Relaxed structures: InGa5N6

In InGa5N6, every In atom was replaced by Al or Sc. Each began in the structure of InGa5N6, and the atoms and the lattice relaxed within its symmetry.

ScGa5N6 (Cm), relaxed in PBE (VASP):
{"group": "Cm", "cell": {"a": 11.991, "b": 3.269, "c": 7.752, "beta": 104.76}, "sites": [["Ga", "2a", 0.0558, 0, 0.6153], ["Ga", "2a", 0.1097, 0, 0.2187], ["Ga", "2a", 0.2219, 0.5, 0.9463], ["Ga", "2a", 0.3897, 0, 0.2722], ["Ga", "2a", 0.4474, 0, 0.8921], ["N", "2a", 0.096, 0.5, 0.0719], ["N", "2a", 0.1487, 0.5, 0.6864], ["N", "2a", 0.2615, 0, 0.3867], ["N", "2a", 0.3188, 0, 0.0122], ["N", "2a", 0.4357, 0.5, 0.747], ["N", "2a", 0.4854, 0.5, 0.3497], ["Sc", "2a", 0.2795, 0.5, 0.5515]]}
